Relaxed structures: CeCu3GaAl

Biaxial strain was applied to CeCu3GaAl in the (010) plane. Positive strain is tensile. Indices refer to the conventional cell of the ordered crystal (P2/m). The atoms and the rest of the lattice relaxed, so that the only stress is the imposed one.

CeCu3GaAl (P2/m), -1.2% biaxial strain in the (010) plane, relaxed in LDA (GPAW):
{"group": "P2/m", "cell": {"a": 4.93, "b": 4.129, "c": 5.008, "beta": 117.71}, "sites": [["Al", "1e", 0.5, 0.5, 0], ["Ce", "1g", 0.5, 0, 0.5], ["Cu", "1b", 0, 0.5, 0], ["Cu", "2m", 0.1677, 0, 0.8492], ["Ga", "1f", 0, 0.5, 0.5]]}

CeCu3GaAl (P2/m), +1.2% biaxial strain in the (010) plane, relaxed in LDA (GPAW):
{"group": "P2/m", "cell": {"a": 5.05, "b": 4.06, "c": 5.129, "beta": 117.71}, "sites": [["Al", "1e", 0.5, 0.5, 0], ["Ce", "1g", 0.5, 0, 0.5], ["Cu", "1b", 0, 0.5, 0], ["Cu", "2m", 0.1667, 0, 0.8486], ["Ga", "1f", 0, 0.5, 0.5]]}

CeCu3GaAl (P2/m), +2.4% biaxial strain in the (010) plane, relaxed in LDA (GPAW):
{"group": "P2/m", "cell": {"a": 5.11, "b": 4.024, "c": 5.19, "beta": 117.71}, "sites": [["Al", "1e", 0.5, 0.5, 0], ["Ce", "1g", 0.5, 0, 0.5], ["Cu", "1b", 0, 0.5, 0], ["Cu", "2m", 0.166, 0, 0.848], ["Ga", "1f", 0, 0.5, 0.5]]}

CeCu3GaAl (P2/m), +2.4% biaxial strain in the (010) plane, other dimensions held, relaxed in LDA (GPAW):
{"group": "P2/m", "cell": {"a": 5.11, "b": 4.095, "c": 5.19, "beta": 117.71}, "sites": [["Al", "1e", 0.5, 0.5, 0], ["Ce", "1g", 0.5, 0, 0.5], ["Cu", "1b", 0, 0.5, 0], ["Cu", "2m", 0.1666, 0, 0.8499], ["Ga", "1f", 0, 0.5, 0.5]]}
